CaPtGeH (P4/nmm)

This crystal was modelled from CaNiGeH (P4/nmm) by replacing Ni by Pt.

How was it computed?
Structure relaxed by r2SCAN in our DFT code. Relaxed separately: PBEsol (our DFT code), the machine-learned potential MACE-MPA-0 and BEEF-vdW (VASP).

Computing times, on virtual CPUs of a shared AMD EPYC server
Method | k-points | One run
r2SCAN (our DFT code) | 10×10×5 | 48 s on 1 CPU
PBEsol (our DFT code) | 10×10×5 | 34 s on 1 CPU
BEEF-vdW (VASP) | 10×10×5 | not given
SCAN (VASP) | 10×10×5 | not given
HSE06 (our DFT code) | 8×8×4 | 58 s on 4 CPUs
MACE-MPA-0 | n/a | under 1 s on 1 CPU
One run is the wall time to compute the 8-atom cell from scratch, at fixed geometry with those k-points, plus any analysis of its bands, orbitals and charges, which differs between methods.

BEEF-vdW is a GGA with nonlocal correlation for dispersion forces, fitted with surface chemistry in mind. The density of states is a broadened average over interpolated bands, and can be 20% or more from the value at the Fermi level itself.

Where are the atoms?
The crystal is tetragonal (P4/nmm). Its primitive cell in fractional coordinates:
a, b, c = 4.124, 4.124, 7.72 Å; α, β, γ = 90°, 90°, 90°
H 0 0 0.5
H 0.5 0.5 0.5
Ca 0.5 0 0.3572
Ca 0 0.5 0.6428
Pt 0 0 0
Pt 0.5 0.5 0
Ge 0.5 0 0.8152
Ge 0 0.5 0.1848

What does the calculation predict?
Property | r2SCAN | PBEsol | MACE-MPA-0 | BEEF-vdW
Formation energy (eV/atom) | −0.724 | −0.699 | −0.690 | −0.631
Volume per atom (Å³) | 16.41 | 15.65 | 16.54 | 17.23
Bulk modulus (GPa) | n/a | n/a | 63 | n/a
Density of states at E_F (states/eV per atom) | 0.40 | 0.43 | n/a | 0.39
Highest phonon at Γ (cm⁻¹) | n/a | 917 | 806 | n/a

It has no band gap in r2SCAN. It has none in HSE06 either.

What is known of its stability?
At 0 K, PBEsol finds it unstable against strain.